Cubic Sr2CoWS6 from first principles

This crystal was derived from Sr2CuWO6 (Fm-3m) by replacing O by S, then replacing Cu by Co.

Method
VASP relaxed the cell in PBE, with PBE PAW potentials (S, Co, Sr_sv, W_sv), a 500 eV cutoff, Gaussian smearing of 0.1 eV. A copy was also relaxed with the machine-learned potential PET-OMat-S.

Computing times, on virtual CPUs of a shared server
Method | k-points | One run
PBE (VASP) | 6×6×6 | 3.6 min on 2 CPUs
PET-OMat-S | n/a | under 1 s on 1 CPU
One run is the wall time to compute the 10-atom cell from scratch, at fixed geometry with those k-points, plus any analysis of its bands, orbitals and charges, which differs between methods.

A machine-learned potential finds that this structure, once disturbed, distorts and gains at least 122 meV per atom. The density of states is a broadened average over interpolated bands, and can be 20% or more from the value at the Fermi level itself. The orbitals' densities at the program's own Fermi level add up to more than the PBE density of states. Two such values in three are over 10% too low, and some by half. The formation energy's elemental references include the S8 molecule. The spins were started parallel, and another order may lie lower.

Properties
Method | Formation energy (eV/atom) | Spin moment per atom (μB) | Volume per atom (Å³) | Density of states at E_F (states/eV per atom)
PBE | −0.839 | 0.13 | 20.81 | 0.46
PET-OMat-S | −0.856 | n/a | 21.01 | n/a

It has no band gap in PBE, and the states at the Fermi level are mainly Co d and S p.

Stability
At 0 K, PET-OMat-S finds it unstable, with imaginary vibration at the zone centre (down to 136i cm⁻¹).

Structure
The crystal is cubic (Fm-3m). Its primitive cell in fractional coordinates:
a, b, c = 6.652, 6.652, 6.652 Å; α, β, γ = 60°, 60°, 60°
S 0.7529 0.2471 0.2471
S 0.2471 0.7529 0.7529
S 0.2471 0.7529 0.2471
S 0.7529 0.2471 0.7529
S 0.2471 0.2471 0.7529
S 0.7529 0.7529 0.2471
Co 0 0 0
Sr 0.25 0.25 0.25
Sr 0.75 0.75 0.75
W 0.5 0.5 0.5